Relaxed structures: TiIn

A uniaxial stress strained TiIn along [100]. Positive strain is tensile. Indices refer to the conventional cell of the ordered crystal (P4/mmm). On the cubic axes of the simpler crystal in which Ti and In aren't told apart, [100] is of the type <110>. The atoms and the rest of the lattice relaxed, so that the only stress is the imposed one.

TiIn (P4/mmm), -0.75% uniaxial strain along [100], relaxed in PBEsol (GPAW):
{"group": "Pmmm", "cell": {"a": 2.935, "b": 2.959, "c": 4.203}, "sites": [["In", "1h", 0.5, 0.5, 0.5], ["Ti", "1a", 0, 0, 0]]}

TiIn (P4/mmm), +0.75% uniaxial strain along [100], relaxed in PBEsol (GPAW):
{"group": "Pmmm", "cell": {"a": 2.956, "b": 2.98, "c": 4.173}, "sites": [["In", "1h", 0.5, 0.5, 0.5], ["Ti", "1a", 0, 0, 0]]}

TiIn (P4/mmm), +1.5% uniaxial strain along [100], relaxed in PBEsol (GPAW):
{"group": "Pmmm", "cell": {"a": 2.954, "b": 3.002, "c": 4.159}, "sites": [["In", "1h", 0.5, 0.5, 0.5], ["Ti", "1a", 0, 0, 0]]}

TiIn (P4/mmm), +1.5% uniaxial strain along [100], other dimensions held, relaxed in PBEsol (GPAW):
{"group": "Pmmm", "cell": {"a": 2.958, "b": 3.002, "c": 4.187}, "sites": [["In", "1h", 0.5, 0.5, 0.5], ["Ti", "1a", 0, 0, 0]]}
